Computed properties of YSc4InN6 (P-3m1)

The starting structure is that of ScN (Fm-3m), with 1/6 of the Sc replaced by Y and 1/6 of the Sc replaced by In in one ordered arrangement.

Method
The geometry is from r2SCAN (VASP, 520 eV cutoff) under symmetry constraints. Single-point runs followed with the hybrid HSE06 (VASP).

Computing times, on virtual CPUs of a shared Intel Xeon server
Method | k-points | One run
r2SCAN (VASP) | 9×9×2 | not given
r2SCAN-L (VASP) | 9×9×2 | not given
SCAN (GPAW) | 9×9×2 | 70 min on 4 CPUs
r2SCAN0 (VASP) | 5×5×1 | not given
HSE06 (VASP) | 5×5×1 | not given
One run is the wall time to compute the 12-atom cell from scratch, at fixed geometry with those k-points, plus any analysis of its bands, orbitals and charges, which differs between methods.

The thermal expansion is from quasi-harmonic theory to first order, for the perfect crystal. Against 74 measured crystals, r2SCAN's mean coefficient was typically 10% off, and one time in ten 30% or more. PBEsol's was no worse, at 9% and 21%. The phonons were computed in supercells, with k-meshes of their own. The learned potential's expansion is only a rough guide: typically 10% off PBEsol's, and at times a third or more.

Properties
Property | r2SCAN | HSE06
Band gap (eV) | 0.75 | 1.34
Formation energy (eV/atom) | −1.769 | n/a
Volume per atom (Å³) | 12.19 | n/a
Mean linear thermal expansion coefficient at 300 K (10⁻⁶/K) | 8.52 | n/a

In r2SCAN the gap is indirect; the valence edge is mainly N p; the conduction edge is mainly Sc d and Y d. r2SCAN0 typically makes a semiconductor's gap 0.7 eV too wide. The hybrid r2SCAN0 in the program VASP disagrees on the band gap, giving 2.32 eV. LDA in the program GPAW disagrees on the band gap, giving 0.24 eV.

Stability
At 0 K, r2SCAN finds no imaginary vibration at the zone centre.

Structure
{"space_group": "P-3m1 (No. 164)", "abc_angstrom": [3.262, 3.262, 15.877], "angles": [90, 90, 120], "sites": [["N", "2d", 0.6667, 0.3333, 0.086], ["N", "2c", 0, 0, 0.246], ["N", "2d", 0.3333, 0.6667, 0.4086], ["Sc", "2d", 0.3333, 0.6667, 0.1644], ["Sc", "2d", 0.6667, 0.3333, 0.3271], ["Y", "1b", 0, 0, 0.5], ["In", "1a", 0, 0, 0]]}